TaNbRu4 (F-43m)

TaNbRu4 was built from TaNbCo4 (F-43m; itself made from TaCo2 by substitution) by replacing Co by Ru.

PBEsol: plane-wave DFT (GPAW), gave the structure
PET-OMat-S: machine-learned potential, relaxed for itself

Computing times, on virtual CPUs of a shared server
Method | k-points | One run
PBEsol (GPAW) | 11×11×11 | 90 s on 4 CPUs
PET-OMat-S | n/a | under 1 s on 1 CPU
One run is the wall time to compute the 6-atom cell from scratch, at fixed geometry with those k-points, plus any analysis of its bands, orbitals and charges, which differs between methods.

A machine-learned potential finds that this structure, once disturbed, distorts and gains at least 60 meV per atom. The density of states is a broadened average over interpolated bands, and can be 20% or more from the value at the Fermi level itself.

Property | Method and value
Formation energy (eV/atom) | PBEsol gives −0.032, PET-OMat-S gives −0.029
Volume per atom (Å³) | PBEsol gives 15.11, PET-OMat-S gives 15.64
Bulk modulus (GPa) | PET-OMat-S gives 260
Density of states at E_F (states/eV per atom) | PBEsol gives 1.20

It has no band gap in PBEsol, and the states at the Fermi level are mainly Ru d.

At 0 K, PET-OMat-S finds it unstable, with imaginary vibration at the zone centre (down to 77i cm⁻¹).

The crystal is cubic (F-43m). Its primitive cell in extended XYZ format, in Å:
6
Lattice="-3.5657 0 -3.5657 0 -3.5657 -3.5657 -3.5657 -3.5657 0" pbc="T T T"
Ru -4.458 -2.674 -2.674
Ru -4.458 -4.458 -4.458
Ru -2.674 -2.674 -4.458
Ru -2.674 -4.458 -2.674
Nb -1.783 -1.783 -1.783
Ta 0 0 0